Tetragonal Dy2AsO2 from first principles

This crystal was derived from Y2BiO2 (I4/mmm) by replacing Bi by As, then replacing Y by Sc, then replacing Sc by Dy.

How was it computed?
We optimised the atoms and lattice with plane-wave PBEsol in our DFT code, keeping the symmetry. We then ran the hybrid HSE06 (our DFT code) on the result. For comparison we relaxed it with the machine-learned potential SevenNet-l3i5.

Computing times, on virtual CPUs of a shared AMD EPYC server
Method | k-points | One run
PBEsol (our DFT code) | 11×11×11 | 86 s on 2 CPUs
mBEEF (VASP) | 11×11×11 | not given
r2SCAN (VASP) | 11×11×11 | not given
HSE06 (our DFT code) | 9×9×9 | 3.6 min on 16 CPUs
SevenNet-l3i5 | n/a | under 1 s on 1 CPU
One run is the wall time to compute the 5-atom cell from scratch, at fixed geometry with those k-points, plus any analysis of its bands, orbitals and charges, which differs between methods.

PBEsol: Without U the 4f levels lie too near the Fermi level. HSE06: An open 4f shell can settle in one of several states, which need not be the lowest. HSE06 tends to make a metal's bands too wide and its moments too large, so a GGA is often nearer to measurement. The density of states is a broadened average over interpolated bands, and can be 20% or more from the value at the Fermi level itself. The spins were started parallel, and another order may lie lower.

Where are the atoms?
The crystal is tetragonal (I4/mmm). Its primitive cell in extended XYZ format, in Å:
5
Lattice="0 3.7363 0 3.7363 0 0 1.8681 1.8681 -6.1431" pbc="T T T"
O 1.868 3.736 -3.072
O 3.736 1.868 -3.072
Dy 1.868 1.868 -1.922
Dy 3.736 3.736 -4.221
As 0 0 0

What does the calculation predict?
Property | Method and value
Formation energy (eV/atom) | PBEsol gives −2.645, SevenNet-l3i5 gives −2.721
Spin moment per atom (μB) | PBEsol gives 2.01, HSE06 gives 1.99
Volume per atom (Å³) | PBEsol gives 17.15, SevenNet-l3i5 gives 18.38
Bulk modulus (GPa) | SevenNet-l3i5 gives 70
Density of states at E_F (states/eV per atom) | PBEsol gives 2.82, HSE06 gives 0.14

It has no band gap in PBEsol, and the states at the Fermi level are mainly Dy f. It has none in HSE06 either.

What is known of its stability?
At 0 K, SevenNet-l3i5 finds it unstable, with imaginary vibration in a supercell of 20 atoms (down to 32i cm⁻¹).